Relaxed structures: Sn

The amount of P in Sn was varied, by putting it in place of one Sn atom (site 1 of 2) in cells of 32 and 8 atoms. In each cell the atoms and the lattice relaxed.

P substituting for Sn (site 1 of 2) in Sn (P63/mmc), 3.12% P, relaxed in r2SCAN (VASP):
{"group": "P3m1", "cell": {"a": 9.261, "c": 15.064}, "sites": [["P", "1a", 0, 0, 0.4052], ["Sn", "1a", 0, 0, 0.0927], ["Sn", "1a", 0, 0, 0.5805], ["Sn", "1a", 0, 0, 0.9059], ["Sn", "1b", "1/3", "2/3", 0.6572], ["Sn", "1b", "1/3", "2/3", 0.8461], ["Sn", "1c", "2/3", "1/3", 0.157], ["Sn", "1c", "2/3", "1/3", 0.3458], ["Sn", "3d", 0.0011, 0.5005, 0.5939], ["Sn", "3d", 0.1602, 0.3205, 0.3487], ["Sn", "3d", 0.1654, 0.3308, 0.1579], ["Sn", "3d", 0.3308, 0.1654, 0.6518], ["Sn", "3d", 0.3314, 0.1657, 0.8423], ["Sn", "3d", 0.5, 0, 0.0952], ["Sn", "3d", 0.5001, 0.0002, 0.4072], ["Sn", "3d", 0.5005, 0.0011, 0.9062]]}

P substituting for Sn (site 1 of 2) in Sn (P63/mmc), 3.12% P, relaxed in PBEsol (VASP):
{"group": "P3m1", "cell": {"a": 9.217, "c": 14.985}, "sites": [["P", "1a", 0, 0, 0.4049], ["Sn", "1a", 0, 0, 0.0927], ["Sn", "1a", 0, 0, 0.5801], ["Sn", "1a", 0, 0, 0.906], ["Sn", "1b", "1/3", "2/3", 0.6576], ["Sn", "1b", "1/3", "2/3", 0.8466], ["Sn", "1c", "2/3", "1/3", 0.1572], ["Sn", "1c", "2/3", "1/3", 0.3461], ["Sn", "3d", 0.0001, 0.5, 0.4073], ["Sn", "3d", 0.0013, 0.5006, 0.5941], ["Sn", "3d", 0.16, 0.32, 0.3486], ["Sn", "3d", 0.1655, 0.3309, 0.1577], ["Sn", "3d", 0.3305, 0.1652, 0.6517], ["Sn", "3d", 0.3312, 0.1656, 0.8423], ["Sn", "3d", 0.5001, 0.0002, 0.0951], ["Sn", "3d", 0.5007, 0.0014, 0.9062]]}

P substituting for Sn (site 1 of 2) in Sn (P63/mmc), 3.12% P, relaxed in LDA (CP2K):
{"group": "P3m1", "cell": {"a": 9.039, "c": 14.725}, "sites": [["P", "1a", 0, 0, 0.4051], ["Sn", "1a", 0, 0, 0.093], ["Sn", "1a", 0, 0, 0.5818], ["Sn", "1a", 0, 0, 0.9063], ["Sn", "1b", "1/3", "2/3", 0.657], ["Sn", "1b", "1/3", "2/3", 0.8458], ["Sn", "1c", "2/3", "1/3", 0.1566], ["Sn", "1c", "2/3", "1/3", 0.3452], ["Sn", "3d", 0.0009, 0.5004, 0.5938], ["Sn", "3d", 0.1613, 0.3225, 0.348], ["Sn", "3d", 0.1656, 0.3311, 0.1577], ["Sn", "3d", 0.331, 0.1655, 0.6523], ["Sn", "3d", 0.3314, 0.1657, 0.8426], ["Sn", "3d", 0.5, 0, 0.095], ["Sn", "3d", 0.5003, 0.0005, 0.4074], ["Sn", "3d", 0.5004, 0.0008, 0.9064]]}

P substituting for Sn (site 1 of 2) in Sn (P63/mmc), 12.5% P, relaxed in r2SCAN (VASP):
8
Lattice="4.621 0 0 -2.3105 4.0019 0 0 0 14.4491" pbc="T T T"
Sn 0 0 1.47
Sn 0 2.668 2.418
Sn 0 2.668 5.293
P 0 0 5.801
Sn 0 0 8.346
Sn 2.311 1.334 9.265
Sn 2.311 1.334 12.123
Sn 0 0 13.082

P substituting for Sn (site 1 of 2) in Sn (P63/mmc), 12.5% P, relaxed in LDA (Quantum ESPRESSO):
8
Lattice="4.5527 0 0 -2.2764 3.9428 0 0 0 14.1882" pbc="T T T"
Sn 0 0 1.454
Sn 0 2.629 2.385
Sn 0 2.629 5.211
P 0 0 5.67
Sn 0 0 8.19
Sn 2.276 1.314 9.09
Sn 2.276 1.314 11.903
Sn 0 0 12.85
